Relaxed structures: Sn2STe

In Sn2STe, one Sn atom in 14 was replaced by Cu or Bi. All runs used one cell of 28 atoms, in which the atoms and the lattice relaxed.

Sn2STe (R-3m), relaxed in SCAN (VASP):
{"group": "R-3m", "cell": {"a": 4.3, "c": 20.912}, "sites": [["S", "3a", 0, 0, 0], ["Sn", "6c", 0, 0, 0.2586], ["Te", "3b", 0, 0, 0.5]]}

Cu substituting for Sn in Sn2STe (R-3m), 1 in 14, relaxed in PBEsol (GPAW):
{"group": "R3", "cell": {"a": 11.199, "c": 20.479}, "sites": [["Cu", "3a", 0, 0, 0.8316], ["S", "3a", 0, 0, 0.1455], ["S", "9b", 0.0493, 0.8262, 0.8155], ["S", "9b", 0.149, 0.4329, 0.1462], ["Sn", "3a", 0, 0, 0.4032], ["Sn", "9b", 0.0475, 0.8103, 0.0703], ["Sn", "9b", 0.053, 0.8071, 0.5507], ["Sn", "9b", 0.1351, 0.4294, 0.4006], ["Sn", "9b", 0.141, 0.4223, 0.8854], ["Te", "3a", 0, 0, 0.6434], ["Te", "9b", 0.0457, 0.8077, 0.3108], ["Te", "9b", 0.1469, 0.4365, 0.6459]]}

Cu substituting for Sn in Sn2STe (R-3m), 1 in 14, relaxed in LDA (CP2K):
{"group": "R3", "cell": {"a": 11.13, "c": 20.437}, "sites": [["Cu", "3a", 0, 0, 0.9767], ["S", "3a", 0, 0, 0.2894], ["S", "9b", 0.0497, 0.8274, 0.9593], ["S", "9b", 0.1488, 0.433, 0.2895], ["Sn", "3a", 0, 0, 0.5453], ["Sn", "9b", 0.0478, 0.8099, 0.2121], ["Sn", "9b", 0.0521, 0.8073, 0.6928], ["Sn", "9b", 0.1339, 0.4299, 0.5425], ["Sn", "9b", 0.1423, 0.4227, 0.0279], ["Te", "3a", 0, 0, 0.7866], ["Te", "9b", 0.046, 0.8078, 0.4542], ["Te", "9b", 0.147, 0.4362, 0.7891]]}

Bi substituting for Sn in Sn2STe (R-3m), 1 in 14, relaxed in PBEsol (GPAW):
{"group": "R3", "cell": {"a": 11.334, "c": 20.458}, "sites": [["Bi", "3a", 0, 0, 0.0277], ["S", "3a", 0, 0, 0.2845], ["S", "9b", 0.0459, 0.8077, 0.9519], ["S", "9b", 0.1439, 0.4286, 0.2849], ["Sn", "3a", 0, 0, 0.5453], ["Sn", "9b", 0.0448, 0.8095, 0.6929], ["Sn", "9b", 0.0493, 0.8105, 0.2125], ["Sn", "9b", 0.1437, 0.4303, 0.026], ["Sn", "9b", 0.1455, 0.4277, 0.5468], ["Te", "3a", 0, 0, 0.7865], ["Te", "9b", 0.0474, 0.8095, 0.4518], ["Te", "9b", 0.1414, 0.4269, 0.7852]]}

Bi substituting for Sn in Sn2STe (R-3m), 1 in 14, relaxed in SCAN (VASP) (doubtful: it relaxed to a cell whose proportions differ from the given one's by over 8%):
{"group": "R3", "cell": {"a": 11.27, "c": 22.032}, "sites": [["Bi", "3a", 0, 0, 0.1085], ["S", "3a", 0, 0, 0.8667], ["S", "9b", 0.0499, 0.2382, 0.5333], ["S", "9b", 0.1474, 0.7106, 0.8664], ["Sn", "3a", 0, 0, 0.5923], ["Sn", "9b", 0.0467, 0.2382, 0.2589], ["Sn", "9b", 0.0477, 0.2369, 0.7747], ["Sn", "9b", 0.1423, 0.7126, 0.1077], ["Sn", "9b", 0.1448, 0.7174, 0.5916], ["Te", "3a", 0, 0, 0.362], ["Te", "9b", 0.0465, 0.2391, 0.0281], ["Te", "9b", 0.1428, 0.7141, 0.3627]]}

Bi substituting for Sn in Sn2STe (R-3m), 1 in 14, relaxed in LDA (CP2K):
{"group": "R3", "cell": {"a": 11.279, "c": 20.366}, "sites": [["Bi", "3a", 0, 0, 0.6857], ["S", "3a", 0, 0, 0.4302], ["S", "9b", 0.0488, 0.2388, 0.0967], ["S", "9b", 0.1389, 0.7126, 0.43], ["Sn", "3a", 0, 0, 0.1684], ["Sn", "9b", 0.0468, 0.2365, 0.3543], ["Sn", "9b", 0.0509, 0.2387, 0.8337], ["Sn", "9b", 0.1425, 0.7113, 0.6872], ["Sn", "9b", 0.1442, 0.7164, 0.1683], ["Te", "3a", 0, 0, 0.9282], ["Te", "9b", 0.0483, 0.2406, 0.5962], ["Te", "9b", 0.143, 0.7144, 0.9294]]}
